Relaxed structures: TiAuAl

In TiAuAl, one Ti atom in 8 was replaced by Sc, Zr or Ta. All runs used one cell of 24 atoms, in which the atoms and the lattice relaxed.

Sc substituting for Ti in TiAuAl (F-43m), 1 in 8, spin-polarized, relaxed in r2SCAN (our DFT code):
{"group": "F-43m", "cell": {"a": 12.195}, "sites": [["Al", "4c", 0.25, 0.25, 0.25], ["Al", "4d", 0.25, 0.25, 0.75], ["Al", "24f", 0, 0, 0.2523], ["Au", "16e", 0.1249, 0.1249, 0.6249], ["Au", "16e", 0.1276, 0.1276, 0.1276], ["Sc", "4a", 0, 0, 0], ["Ti", "4b", 0, 0, 0.5], ["Ti", "24g", 0.0009, 0.25, 0.75]]}

Sc substituting for Ti in TiAuAl (F-43m), 1 in 8, spin-polarized, relaxed in PBEsol (GPAW):
{"group": "F-43m", "cell": {"a": 12.146}, "sites": [["Al", "4c", 0.25, 0.25, 0.25], ["Al", "4d", 0.25, 0.25, 0.75], ["Al", "24f", 0, 0, 0.2521], ["Au", "16e", 0.1249, 0.1249, 0.6249], ["Au", "16e", 0.1274, 0.1274, 0.1274], ["Sc", "4a", 0, 0, 0], ["Ti", "4b", 0, 0, 0.5], ["Ti", "24g", 0.0009, 0.25, 0.75]]}

Zr substituting for Ti in TiAuAl (F-43m), 1 in 8, relaxed in r2SCAN (our DFT code):
{"group": "F-43m", "cell": {"a": 12.197}, "sites": [["Al", "4c", 0.25, 0.25, 0.25], ["Al", "4d", 0.25, 0.25, 0.75], ["Al", "24f", 0, 0, 0.2528], ["Au", "16e", 0.1251, 0.1251, 0.6251], ["Au", "16e", 0.1275, 0.1275, 0.1275], ["Ti", "4b", 0, 0, 0.5], ["Ti", "24g", 0.0001, 0.25, 0.25], ["Zr", "4a", 0, 0, 0]]}

Zr substituting for Ti in TiAuAl (F-43m), 1 in 8, relaxed in PBEsol (GPAW):
{"group": "F-43m", "cell": {"a": 12.146}, "sites": [["Al", "4c", 0.25, 0.25, 0.25], ["Al", "4d", 0.25, 0.25, 0.75], ["Al", "24f", 0, 0, 0.2525], ["Au", "16e", 0.1251, 0.1251, 0.6251], ["Au", "16e", 0.1274, 0.1274, 0.1274], ["Ti", "4b", 0, 0, 0.5], ["Ti", "24g", 0.0001, 0.25, 0.75], ["Zr", "4a", 0, 0, 0]]}

Ta substituting for Ti in TiAuAl (F-43m), 1 in 8, relaxed in r2SCAN (our DFT code):
{"group": "F-43m", "cell": {"a": 12.156}, "sites": [["Al", "4c", 0.25, 0.25, 0.25], ["Al", "4d", 0.25, 0.25, 0.75], ["Al", "24f", 0, 0, 0.2509], ["Au", "16e", 0.1251, 0.1251, 0.6251], ["Au", "16e", 0.1252, 0.1252, 0.1252], ["Ta", "4a", 0, 0, 0], ["Ti", "4b", 0, 0, 0.5], ["Ti", "24g", 0.0002, 0.25, 0.75]]}

Ta substituting for Ti in TiAuAl (F-43m), 1 in 8, relaxed in PBEsol (GPAW):
{"group": "F-43m", "cell": {"a": 12.111}, "sites": [["Al", "4c", 0.25, 0.25, 0.25], ["Al", "4d", 0.25, 0.25, 0.75], ["Al", "24f", 0, 0, 0.2508], ["Au", "16e", 0.1251, 0.1251, 0.6251], ["Au", "16e", 0.1254, 0.1254, 0.1254], ["Ta", "4a", 0, 0, 0], ["Ti", "4b", 0, 0, 0.5], ["Ti", "24g", 0.0003, 0.25, 0.75]]}
